Computed properties of In4BiSb2Se (I-42m)

This crystal was modelled from In4Sb3Se (I-42m) by replacing 33.3% of the Sb by Bi in an ordered pattern.

r2SCAN: meta-GGA DFT (our DFT code), gave the structure
PBEsol: plane-wave DFT (our DFT code), relaxed for itself
SevenNet-0: machine-learned potential, relaxed for itself
GAM: plane-wave DFT (VASP), relaxed for itself

Computing times, on virtual CPUs of a shared AMD EPYC server
Method | k-points | One run
r2SCAN (our DFT code) | 8×8×8 | 2.9 min on 1 CPU
PBEsol (our DFT code) | 8×8×8 | 2 min on 1 CPU
GAM (VASP) | 8×8×8 | not given
r2SCAN+SOC (our DFT code) | 8×8×8 | 2.4 min on 4 CPUs
HSE06 (our DFT code) | 7×7×7 | 56 s on 16 CPUs
SevenNet-0 | n/a | under 1 s on 1 CPU
One run is the wall time to compute the 8-atom cell from scratch, at fixed geometry with those k-points, plus any analysis of its bands, orbitals and charges, which differs between methods.

GAM is a nonseparable gradient functional of the Minnesota family, made for molecules, including those with transition metals. The density of states is a broadened average over interpolated bands, and can be 20% or more from the value at the Fermi level itself.

{"space_group": "I-42m (No. 121)", "abc_angstrom": [6.606, 6.606, 13.164], "angles": [90, 90, 90], "sites": [["Se", "2b", 0, 0, 0.5], ["In", "8i", 0.2593, 0.2593, 0.1248], ["Bi", "2a", 0, 0, 0], ["Sb", "4d", 0, 0.5, 0.25]]}

Property | Method and value
Formation energy (eV/atom) | r2SCAN gives −0.222, PBEsol gives −0.073, SevenNet-0 gives −0.171, GAM gives −0.068
Volume per atom (Å³) | r2SCAN gives 35.90, PBEsol gives 35.21, SevenNet-0 gives 36.86, GAM gives 39.82
Bulk modulus (GPa) | PBEsol gives 38, SevenNet-0 gives 33
Density of states within 0.4 eV of E_F (states/eV per atom) | r2SCAN gives 0.28, PBEsol gives 0.29, GAM gives 0.29
Shear modulus (GPa) | PBEsol gives 10, SevenNet-0 gives 9
Debye temperature from elasticity (K) | PBEsol gives 137, SevenNet-0 gives 125

It has no band gap in r2SCAN. It has none in HSE06 either.

At 0 K, r2SCAN finds no imaginary vibration at the zone centre.